Relaxed structures: HfZrGe2O8

In HfZrGe2O8, every O atom was replaced by S or Se. Each began in the structure of HfZrGe2O8, and the atoms and the lattice relaxed within its symmetry.

HfZrGe2O8 (P2), relaxed in PBEsol (SIESTA):
{"group": "P2", "cell": {"a": 5.458, "b": 5.481, "c": 5.678, "beta": 118.5}, "sites": [["Ge", "1a", 0, 0.1141, 0], ["Ge", "1b", 0, 0.8847, 0.5], ["Hf", "1c", 0.5, 0.6257, 0], ["O", "2e", 0.1923, 0.1163, 0.4006], ["O", "2e", 0.1947, 0.8823, 0.9033], ["O", "2e", 0.2831, 0.3621, 0.0796], ["O", "2e", 0.2843, 0.6397, 0.5838], ["Zr", "1d", 0.5, 0.3745, 0.5]]}

HfZrGe2S8 (P2), unstable to distortion according to a learned potential, relaxed in PBEsol (SIESTA) (doubtful: it relaxed to a cell whose proportions differ from the given one's by over 8%):
{"group": "P2", "cell": {"a": 6.053, "b": 7.535, "c": 6.362, "beta": 106.75}, "sites": [["Ge", "1a", 0, 0.016, 0], ["Ge", "1b", 0, 0.9882, 0.5], ["Hf", "1c", 0.5, 0.4322, 0], ["S", "2e", 0.2333, 0.8741, 0.3082], ["S", "2e", 0.2361, 0.1273, 0.8087], ["S", "2e", 0.2673, 0.6386, 0.7488], ["S", "2e", 0.268, 0.3583, 0.244], ["Zr", "1d", 0.5, 0.567, 0.5]]}

HfZrGe2Se8 (P2), unstable to distortion according to a learned potential, relaxed in PBEsol (SIESTA) (doubtful: it relaxed to a cell whose proportions differ from the given one's by over 8%):
{"group": "P2", "cell": {"a": 6.076, "b": 7.999, "c": 6.631, "beta": 103.32}, "sites": [["Ge", "1a", 0, 0.9982, 0], ["Ge", "1b", 0, 0.0035, 0.5], ["Hf", "1c", 0.5, 0.4337, 0], ["Se", "2e", 0.2522, 0.6363, 0.7609], ["Se", "2e", 0.2527, 0.3618, 0.2553], ["Se", "2e", 0.2595, 0.877, 0.3103], ["Se", "2e", 0.2607, 0.124, 0.8103], ["Zr", "1d", 0.5, 0.5663, 0.5]]}
